VMoCo4 (C2/m)

VMoCo4 was derived from VMoNi4 (C2/m; itself made from VNi2 by substitution) by replacing Ni by Co.

How was it computed?
VASP relaxed the cell in PBE, with PBE PAW potentials (V_sv, Co, Mo_sv), a 500 eV cutoff, Gaussian smearing of 0.1 eV. That geometry also served for PBE+D2 (Quantum ESPRESSO). A copy was also relaxed with the machine-learned potential PET-OMat-S.

Computing times, on virtual CPUs of a shared server
Method | k-points | One run
PBE (VASP) | 10×10×9 | not given
PBE+D2 (Quantum ESPRESSO) | 10×10×9 | 3.1 min on 16 CPUs
PET-OMat-S | n/a | under 1 s on 1 CPU
One run is the wall time to compute the 6-atom cell from scratch, at fixed geometry with those k-points, plus any analysis of its bands, orbitals and charges, which differs between methods.

The density of states is a broadened average over interpolated bands, and can be 20% or more from the value at the Fermi level itself. The spins were started parallel, and another order may lie lower.

Where are the atoms?
The crystal is monoclinic, C2/m (No. 12), with a = 4.399 Å, b = 7.710 Å, c = 4.400 Å, β = 108.8°. Its sites are V 2a (0, 0, 0); Co 4g (0, 0.325, 0), 4h (0, 0.170, 1/2); Mo 2d (0, 1/2, 1/2).

What is known of its stability?
At 0 K, PET-OMat-S finds no imaginary vibration in a supercell of 48 atoms.

What does the calculation predict?
Property | Method and value
Formation energy (eV/atom) | PBE gives −0.015, PET-OMat-S gives −0.009
Spin moment per atom (μB) | PBE gives 0.45, PBE+D2 gives 0.52
Volume per atom (Å³) | PBE gives 11.77, PET-OMat-S gives 11.73
Bulk modulus (GPa) | PET-OMat-S gives 204
Density of states within 0.4 eV of E_F (states/eV per atom) | PBE gives 1.35, PBE+D2 gives 1.30

It has no band gap in PBE, and the states at the Fermi level are mainly Co d. In Quantum ESPRESSO, PBE gives a spin moment per atom of 0.53 μB.